Relaxed structures: La6GeTe3S2

In La6GeTe3S2, one Te atom in 9 (site 2 of 2) was replaced by P, Se or I. All runs used one cell of 36 atoms, in which the atoms and the lattice relaxed.

P substituting for Te (site 2 of 2) in La6GeTe3S2 (C2/m), 1 in 9, relaxed in r2SCAN:
36
Lattice="1.2667 -6.5546 7.3424 1.2667 6.5546 7.3424 -10.1182 0 7.3425" pbc="T T T"
Te -1.275 -2.167 3.695
Te -1.25 2.168 3.668
La 0.189 -4.385 5.59
La -3.812 -2.214 5.749
La -3.787 2.198 5.723
La 0.006 4.352 5.743
La 0.026 0.012 5.755
S -2.528 -4.365 7.342
S -6.338 -2.162 7.337
Ge -2.528 -0.008 7.342
S -2.528 4.37 7.342
S 1.271 2.191 7.372
La -1.244 -2.214 8.935
La -5.082 0.012 8.93
La -1.269 2.198 8.962
P -7.587 -4.357 11.014
Te -3.781 -2.167 10.99
Te -7.587 0.034 11.014
Te -0.016 -0.015 11.02
Te -3.806 2.168 11.016
Te -7.587 4.357 11.014
Te -3.774 6.54 11.008
La -6.39 -6.424 12.939
La -6.393 -2.292 12.953
La -2.533 0.012 13.104
La -6.323 2.196 13.104
S -5.061 -4.364 14.655
S -8.837 -2.162 14.69
Ge -5.081 -0.039 14.666
Ge -8.827 6.516 14.704
La -7.585 -4.359 16.266
La -3.796 -2.202 16.284
La 0.01 0.012 16.266
La -7.518 0.131 16.431
La -3.979 2.17 16.438
La -7.515 4.263 16.417

P substituting for Te (site 2 of 2) in La6GeTe3S2 (C2/m), 1 in 9, relaxed in PBEsol:
36
Lattice="1.2444 -6.4424 7.2473 1.2444 6.4424 7.2473 -9.942 0 7.2477" pbc="T T T"
Te -1.228 2.114 3.623
Te -1.255 -2.113 3.653
La 0.162 -4.294 5.522
La -3.736 2.177 5.635
La -3.758 -2.192 5.665
La 0.051 0.01 5.684
La -0.004 4.261 5.66
S -2.484 -4.29 7.247
S -6.237 -2.125 7.238
Ge -2.484 -0.005 7.247
S -2.484 4.287 7.247
La -1.211 -2.192 8.83
La -5.02 0.01 8.811
La -1.233 2.177 8.86
Te -3.714 -2.113 10.842
P -7.455 -4.29 10.871
Te -7.455 0.036 10.871
Te -0.015 -0.016 10.878
Te -3.741 2.114 10.872
Te -7.455 4.295 10.871
Te -3.709 6.426 10.864
La -6.257 -6.324 12.775
La -6.284 -2.26 12.775
La -2.467 0.006 12.929
La -6.226 2.177 12.921
S -4.976 -4.286 14.461
S -8.674 -2.125 14.504
Ge -4.995 -0.039 14.47
S -8.69 2.157 14.529
Ge -8.671 6.404 14.52
La -7.44 -4.265 16.069
La -3.721 -2.182 16.082
La -0.013 0.006 16.06
La -7.41 0.119 16.215
La -3.887 2.149 16.22
La -7.382 4.182 16.215

P substituting for Te (site 2 of 2) in La6GeTe3S2 (C2/m), 1 in 9, relaxed in HSE06:
36
Lattice="1.2592 -6.5163 7.3232 1.2592 6.5163 7.3232 -10.0613 0 7.3239" pbc="T T T"
Te -1.272 -2.146 3.688
Te -1.24 2.148 3.659
La 0.19 -4.363 5.568
La -3.794 -2.211 5.74
La 0.031 0.014 5.747
La -3.764 2.19 5.709
La 0.003 4.324 5.729
S -2.514 -4.336 7.323
S -6.301 -2.151 7.322
Ge -2.514 -0.008 7.323
S -2.514 4.342 7.323
S 1.263 2.179 7.357
La -1.235 -2.211 8.907
La -5.059 0.014 8.9
La -1.265 2.19 8.938
P -7.545 -4.332 10.985
Te -3.757 -2.146 10.958
Te -7.545 0.043 10.985
Te -0.023 -0.018 10.988
Te -3.788 2.148 10.988
Te -7.545 4.329 10.985
Te -3.747 6.499 10.982
La -6.354 -6.384 12.901
La -6.359 -2.279 12.917
La -2.515 0.014 13.08
La -6.288 2.187 13.079
S -5.033 -4.337 14.613
S -8.789 -2.151 14.649
Ge -5.056 -0.04 14.629
Ge -8.774 6.476 14.665
La -7.543 -4.329 16.216
La -3.772 -2.192 16.242
La 0.005 0.014 16.213
La -7.477 0.132 16.393
La -3.96 2.154 16.402
La -7.472 4.238 16.377

Se substituting for Te (site 2 of 2) in La6GeTe3S2 (C2/m), 1 in 9, relaxed in r2SCAN:
36
Lattice="1.2661 -6.5409 7.3838 1.2661 6.5409 7.3838 -10.094 0 7.3806" pbc="T T T"
Te -1.251 -2.172 3.705
Te -1.254 2.165 3.692
La 0.092 -4.366 5.726
La -7.6 0.063 5.716
La -3.796 -2.195 5.77
La 0.023 0.008 5.789
La -3.783 2.192 5.762
La 0.003 4.347 5.776
S -2.521 -4.355 7.383
S -6.321 -2.161 7.368
Ge -2.521 -0.004 7.383
S 1.269 2.185 7.4
S -2.521 4.358 7.383
La -1.246 -2.195 8.995
La -5.064 0.008 8.977
La -1.258 2.192 9.004
Te -3.79 -2.172 11.061
Te -7.568 0 11.073
Te 0.007 0.001 11.082
Te -3.787 2.165 11.073
La -6.345 -2.241 13.107
La -2.513 0.003 13.167
La -6.309 2.191 13.158
S -5.044 -4.355 14.749
S -8.814 -2.161 14.778
Ge -5.059 -0.025 14.751
Ge -8.81 6.516 14.779
La -7.561 -4.35 16.372
La -3.778 -2.194 16.374
La 0.005 0.003 16.367
La -7.535 0.063 16.431
La -3.867 2.175 16.423
La -7.524 4.3 16.423
Te -6.301 -2.17 18.457
Te -2.516 0.001 18.451
Se -6.301 2.176 18.457

Se substituting for Te (site 2 of 2) in La6GeTe3S2 (C2/m), 1 in 9, relaxed in PBEsol:
36
Lattice="1.2464 -6.4275 7.2865 1.2464 6.4275 7.2865 -9.921 0 7.2807" pbc="T T T"
Te -1.231 2.112 3.644
Te -1.232 -2.117 3.658
La 0.078 -4.272 5.641
La -7.449 0.061 5.632
La -3.74 -2.173 5.683
La 0.047 0.006 5.713
La -3.729 2.17 5.672
La -0.005 4.255 5.69
S -2.476 -4.277 7.285
Ge -9.902 -0.025 7.299
Ge -2.476 -0.002 7.285
S -2.476 4.277 7.285
La -1.212 -2.173 8.886
La -4.999 0.006 8.856
La -1.223 2.17 8.897
Te -3.72 -2.117 10.911
Te -7.437 0.005 10.925
Te 0.008 -0.001 10.937
Te -3.721 2.112 10.925
La -6.244 -2.218 12.915
La -2.447 0.001 12.989
La -6.21 2.171 12.971
S -4.957 -4.277 14.55
S -8.656 -2.126 14.583
Ge -4.971 -0.025 14.551
S -8.669 2.151 14.586
S -4.97 4.302 14.553
La -7.417 -4.257 16.166
La -3.701 -2.173 16.166
La -0.013 0.001 16.153
La -7.424 0.061 16.218
La -3.784 2.155 16.214
La -7.383 4.209 16.221
Te -6.19 -2.122 18.211
Te -2.467 -0.001 18.205
Se -6.19 2.128 18.211

Se substituting for Te (site 2 of 2) in La6GeTe3S2 (C2/m), 1 in 9, relaxed in HSE06:
36
Lattice="1.2598 -6.5016 7.3653 1.2598 6.5016 7.3653 -10.0367 0 7.361" pbc="T T T"
Te -1.245 -2.152 3.696
Te -1.246 2.146 3.683
La 0.092 -4.34 5.711
La -7.555 0.061 5.705
La -3.76 2.183 5.748
La -3.776 -2.187 5.757
La 0.029 0.008 5.781
La 0.001 4.319 5.762
S -6.284 -2.15 7.35
S -2.506 -4.325 7.364
Ge -2.506 -0.005 7.364
S 1.262 2.174 7.383
S -2.506 4.33 7.364
La -5.04 0.008 8.947
La -1.235 -2.187 8.971
La -1.252 2.183 8.98
Te -3.766 -2.152 11.032
Te -7.524 0.002 11.044
Te -3.766 2.146 11.045
Te 0.006 0 11.053
La -6.309 -2.227 13.076
La -2.493 0.004 13.141
La -6.272 2.181 13.127
S -5.014 -4.328 14.71
S -8.764 -2.15 14.739
Ge -5.029 -0.025 14.712
Ge -8.759 6.477 14.742
La -7.517 -4.321 16.327
La -3.753 -2.182 16.33
La 0.001 0.004 16.317
La -7.493 0.061 16.384
La -3.844 2.162 16.382
La -7.479 4.275 16.378
Te -6.264 -2.155 18.41
Te -2.498 0 18.405
Se -6.264 2.16 18.41

I substituting for Te (site 2 of 2) in La6GeTe3S2 (C2/m), 1 in 9, relaxed in r2SCAN:
36
Lattice="1.2666 -6.5466 7.4558 1.2666 6.5466 7.4558 -10.0946 0 7.4521" pbc="T T T"
Te -1.239 -2.178 3.719
Te -1.261 2.172 3.728
La -3.784 -2.179 5.821
La 0.015 -0.003 5.839
La -3.793 2.188 5.83
La 0.003 4.361 5.826
La -0.066 -4.346 5.887
La -7.519 -0.053 5.901
Ge 1.26 -6.53 7.44
S 1.253 -2.201 7.449
S 1.26 2.187 7.449
S -2.52 -4.357 7.455
Ge -2.52 0.007 7.455
S -6.301 2.187 7.46
S -2.52 4.357 7.455
La -1.257 -2.179 9.088
La -5.056 -0.003 9.07
La -1.248 2.188 9.079
Te -3.798 -6.531 11.179
Te -3.802 -2.178 11.19
Te -7.568 -0.027 11.181
Te 0.024 0.015 11.186
Te -3.78 2.172 11.182
La -6.286 -2.154 13.342
La -2.505 -0.005 13.288
La -6.315 2.192 13.281
Ge -5.035 0.016 14.925
S -5.028 4.346 14.916
La -7.554 -4.355 16.536
La -3.778 -2.185 16.539
La -7.616 -0.053 16.46
La -0.003 -0.005 16.533
La -3.708 2.201 16.478
La -7.583 4.393 16.475
Te -6.301 -2.147 18.636
I -6.301 2.144 18.636

I substituting for Te (site 2 of 2) in La6GeTe3S2 (C2/m), 1 in 9, relaxed in PBEsol:
36
Lattice="1.2482 -6.4288 7.3542 1.2482 6.4288 7.3542 -9.9193 0 7.3457" pbc="T T T"
Te -1.218 -2.122 3.667
Te -1.239 2.117 3.675
La -3.727 -2.158 5.727
La -3.735 2.167 5.737
La -0.006 4.264 5.734
La -0.063 -4.251 5.787
La -7.373 -0.043 5.804
La 0.037 -0.002 5.754
Ge 1.245 -6.416 7.339
S 1.243 2.15 7.346
S -2.474 -4.274 7.351
S 1.235 -2.16 7.35
Ge -2.474 0.005 7.351
S -6.192 2.15 7.357
S -2.474 4.277 7.351
La -4.985 -0.002 8.948
La -1.222 -2.158 8.976
La -1.214 2.167 8.966
Te -3.726 -6.415 11.024
Te -3.731 -2.122 11.036
Te -7.434 -0.024 11.024
Te 0.025 0.014 11.033
Te -3.71 2.117 11.027
La -6.19 -2.141 13.138
La -2.435 -0.003 13.103
La -6.209 2.169 13.083
Ge -4.946 0.012 14.718
S -4.935 4.268 14.707
La -7.495 -0.043 16.244
La -7.411 -4.26 16.32
La -3.694 -2.164 16.323
La -0.017 -0.003 16.308
La -3.637 2.178 16.27
La -7.43 4.287 16.265
Te -6.186 -2.095 18.378
I -6.186 2.088 18.378

I substituting for Te (site 2 of 2) in La6GeTe3S2 (C2/m), 1 in 9, relaxed in HSE06:
36
Lattice="1.2604 -6.5072 7.4382 1.2604 6.5072 7.4382 -10.0358 0 7.4329" pbc="T T T"
Te -1.23 -2.16 3.709
Te -1.253 2.154 3.717
La -3.763 -2.164 5.809
La 0.019 -0.002 5.832
La -3.773 2.175 5.816
La 0.004 4.331 5.814
La -0.071 -4.314 5.878
La -7.466 -0.056 5.896
S -2.505 -4.33 7.436
S 1.247 -2.19 7.43
Ge -2.505 0.008 7.436
S -6.264 2.176 7.442
S 1.254 2.176 7.431
S -2.505 4.329 7.436
La -5.029 -0.002 9.041
La -1.247 -2.164 9.064
La -1.237 2.175 9.056
Te -3.778 -6.491 11.15
Te -3.78 -2.16 11.164
Te -7.523 -0.028 11.153
Te 0.028 0.016 11.161
Te -3.757 2.154 11.156
La -6.247 -2.143 13.312
La -2.486 -0.006 13.26
La -6.278 2.18 13.252
Ge -5.003 0.016 14.89
Ge 2.514 0.016 14.859
S -4.997 4.317 14.881
La -7.579 -0.056 16.41
La -3.679 2.194 16.433
La -7.538 4.364 16.432
La -7.507 -4.327 16.492
La -3.753 -2.177 16.497
La -0.003 -0.006 16.489
Te -6.262 -2.127 18.591
I -6.262 2.122 18.591
